Tetragonal LuFeBC from first principles

This crystal was built from ScCoBC (P4mm; itself made from ScCoC2 by substitution) by replacing Co by Fe, then replacing Sc by Lu.

How was it computed?
The geometry is from PBEsol (our DFT code, 420 eV cutoff) under symmetry constraints. Single-point runs followed with r2SCAN (our DFT code) and LDA (VASP). Values from the machine-learned potential MACE-MPA-0 follow a separate relaxation.

Computing times, on virtual CPUs of a shared Intel Xeon (Granite Rapids) server
Method | k-points | One run
PBEsol (our DFT code) | 10×10×5 | 3.3 min on 2 CPUs
LDA (VASP) | 10×10×5 | not given
r2SCAN (our DFT code) | 10×10×5 | 4 min on 2 CPUs
MACE-MPA-0 | n/a | under 1 s on 1 CPU
One run is the wall time to compute the 8-atom cell from scratch, at fixed geometry with those k-points, plus any analysis of its bands, orbitals and charges, which differs between methods.

The density of states is a broadened average over interpolated bands, and can be 20% or more from the value at the Fermi level itself. The formation energy's elemental references include diamond-cubic C. Bulk LuFeBC was computed with parallel spins. At its relaxed geometry under PBEsol, the lower of two antiparallel starts ends within 15 meV per magnetic atom, so the true order is left open.

Where are the atoms?
Tetragonal, P4mm (No. 99), with a = 3.432 Å, c = 7.624 Å
B 1b (1/2, 1/2, 0.359), 1b (1/2, 1/2, 0.146)
C 1a (0, 0, 0.840), 1a (0, 0, 0.654)
Lu 1b (1/2, 1/2, 0.673), 1a (0, 0, 0.343)
Fe 2c (0, 1/2, 0.993)

What does the calculation predict?
Method | Formation energy (eV/atom) | Spin moment per atom (μB) | Volume per atom (Å³) | Density of states at E_F (states/eV per atom)
PBEsol | −0.233 | 0.36 | 11.23 | 0.61
MACE-MPA-0 | −0.246 | n/a | 11.67 | n/a
r2SCAN | n/a | 0.46 | n/a | 0.47
LDA | n/a | 0.34 | n/a | 0.69

It has no band gap in PBEsol.

What is known of its stability?
At 0 K, MACE-MPA-0 finds it unstable against strain.